Monoclinic NbAu3Ni from first principles

NbAu3Ni was derived from MoPt3Ni (C2/c) by replacing Pt by Au, then replacing Mo by Nb.

r2SCAN: meta-GGA DFT (VASP), gave the structure
PBEsol: plane-wave DFT (VASP), relaxed for itself
PET-OMat-S: machine-learned potential, relaxed for itself
N12: plane-wave DFT (VASP), at the r2SCAN geometry

Computing times, on virtual CPUs of a shared Intel Xeon server
Method | k-points | One run
r2SCAN (VASP) | 7×7×6 | not given
r2SCAN (GPAW) | 7×7×6 | 9.2 min on 8 CPUs
PBEsol (VASP) | 7×7×6 | not given
N12 (VASP) | 7×7×6 | not given
PET-OMat-S | n/a | under 1 s on 1 CPU
One run is the wall time to compute the 10-atom cell from scratch, at fixed geometry with those k-points, plus any analysis of its bands, orbitals and charges, which differs between methods.

The properties listed below are for a state with no moment on Ni. N12 is a nonseparable gradient functional of the Minnesota family, fitted to molecules and solids. The density of states is a broadened average over interpolated bands, and can be 20% or more from the value at the Fermi level itself.

The crystal is monoclinic (C2/c). Its primitive cell in POSCAR format:
NbAu3Ni
1.0
2.4429 -6.9636 0.1104
2.4429 6.9636 0.1104
-1.4239 0 4.6744
Ni Nb Au
2 2 6
Direct
0.6571 0.3429 0.25
0.3429 0.6571 0.75
0.8441 0.1559 0.25
0.1559 0.8441 0.75
0.4474 0.5526 0.25
0.5526 0.4474 0.75
0.2494 0.7506 0.25
0.7506 0.2494 0.75
0.0516 0.9484 0.25
0.9484 0.0516 0.75

Formation energy (eV/atom): r2SCAN gives −0.053, PBEsol gives −0.089, PET-OMat-S gives −0.064
Volume per atom (Å³): r2SCAN gives 16.12, PBEsol gives 15.71, PET-OMat-S gives 16.48
Density of states at E_F (states/eV per atom): r2SCAN gives 0.48, PBEsol gives 0.51, N12 gives 0.54

It has no band gap in r2SCAN, and the states at the Fermi level are mainly Ni d and Nb d.

At 0 K, PET-OMat-S finds it unstable, with imaginary vibration at the zone centre (down to 32i cm⁻¹).